Orthorhombic La3RuIn from first principles

This crystal was built from La3RuGa (Fmmm) by replacing Ga by In.

Method
We optimised the atoms and lattice with plane-wave r2SCAN in VASP, keeping the symmetry. For comparison we relaxed it with PBEsol (VASP) and the machine-learned potential PET-OMat-S.

Computing times, on virtual CPUs of a shared Intel Xeon server
Method | k-points | One run
r2SCAN (VASP) | 7×7×7 | 4.1 min on 16 CPUs
PBEsol (VASP) | 7×7×7 | 5.1 min on 8 CPUs
PET-OMat-S | n/a | under 1 s on 1 CPU
One run is the wall time to compute the 10-atom cell from scratch, at fixed geometry with those k-points, plus any analysis of its bands, orbitals and charges, which differs between methods.

The density of states is a broadened average over interpolated bands, and can be 20% or more from the value at the Fermi level itself.

Structure
data_La3RuIn
_symmetry_space_group_name_H-M 'Fmmm'
_symmetry_Int_Tables_number 69
_cell_length_a 6.934
_cell_length_b 10.108
_cell_length_c 16.335
_cell_angle_alpha 90
_cell_angle_beta 90
_cell_angle_gamma 90
loop_
_atom_site_label
_atom_site_fract_x
_atom_site_fract_y
_atom_site_fract_z
In1 0.2022 0 0
Ru1 0.25 0.25 0.25
La1 0 0 0.2034
La2 0 0.2963 0.1072

Stability
At 0 K, PET-OMat-S finds no imaginary vibration in a supercell of 40 atoms.

Properties
Method | Formation energy (eV/atom) | Volume per atom (Å³) | Bulk modulus (GPa) | Density of states at E_F (states/eV per atom)
r2SCAN | −0.446 | 28.62 | n/a | 0.72
PBEsol | −0.342 | 27.25 | n/a | 0.80
PET-OMat-S | −0.354 | 28.98 | 44 | n/a

It has no band gap in r2SCAN.